Crystal record: K6OTe2 (P-3m1)

This crystal was modelled from Na6OTe2 (P-3m1) by replacing Na by K.

How was it computed?
The geometry is from r2SCAN (VASP, 520 eV cutoff) under symmetry constraints. Single-point runs followed with G0W0@PBEsol (VASP).

Computing times, on virtual CPUs of a shared Intel Xeon server
Method | k-points | One run
r2SCAN (VASP) | 4×4×4 | 4.2 min on 1 CPU
mBJ (VASP) | 4×4×4 | 5.5 min on 1 CPU
TASK (VASP) | 4×4×4 | 3.6 min on 1 CPU
SOGGA11-X (VASP) | 2×2×3 | 3.7 min on 2 CPUs
HSE06 (VASP) | 2×2×3 | 3 min on 2 CPUs
G0W0@PBEsol (VASP) | 2×2×2 | 6 min on 16 CPUs
One run is the wall time to compute the 9-atom cell from scratch, at fixed geometry with those k-points, plus any analysis of its bands, orbitals and charges, which differs between methods.

The G0W0@PBEsol gap is rough, as its basis and k-mesh aren't fully converged. Spin-orbit coupling is left out of the properties listed below, though the crystal holds Te. For the thermal conductivity, force constants were fitted to randomly displaced supercells, with k-meshes of their own, for the phonons' Boltzmann equation with three-phonon, four-phonon and isotope scattering. The crystal is perfect, ordered and at its 0 K volume, and conduction and scattering by electrons are left out. With r2SCAN or PBEsol, half of about 90 measured crystals came within a fifth and nine in ten within a factor of 2, not counting the softest and most anharmonic, for which no value is given. Heat that tunnels between modes is added, by Wigner's formula. Where no program gave Born charges under r2SCAN, PBEsol's were used, which in eleven tests changed a value by up to 4%. Where vibrations are sensitive to thermal motion, as here, PBEsol has typically come out a sixth too low. A learned potential lacks long-range dipole forces, and is typically 10 to 25% from DFT.

Where are the atoms?
The crystal is trigonal (P-3m1). Its primitive cell in extended XYZ format, in Å:
9
Lattice="7.5696 0 0 -3.7848 6.5555 0 0 0 5.9329" pbc="T T T"
O 0 0 0
K -1.85 5.438 1.32
K 5.635 1.117 4.613
K 0 2.234 1.32
K 3.785 4.321 4.613
K 1.85 5.438 1.32
K 1.935 1.117 4.613
Te 0 4.37 4.34
Te 3.785 2.185 1.593

What does the calculation predict?
Method | Band gap (eV) | Formation energy (eV/atom) | Volume per atom (Å³) | Mean lattice thermal conductivity at 300 K (W/(m K))
r2SCAN | 2.01 | −1.231 | 32.71 | 0.817
G0W0@PBEsol | 2.69 | n/a | n/a | n/a

In r2SCAN the gap is direct; the valence edge is mainly O p and Te p; the conduction edge is mainly K s and Te s. TASK in the program VASP disagrees on the band gap, giving 4.20 eV. SOGGA11-X typically makes a semiconductor's gap 1.6 eV too wide. The hybrid SOGGA11-X in the program VASP disagrees on the band gap, giving 4.11 eV.

What is known of its stability?
At 0 K, r2SCAN finds no imaginary vibration at the zone centre.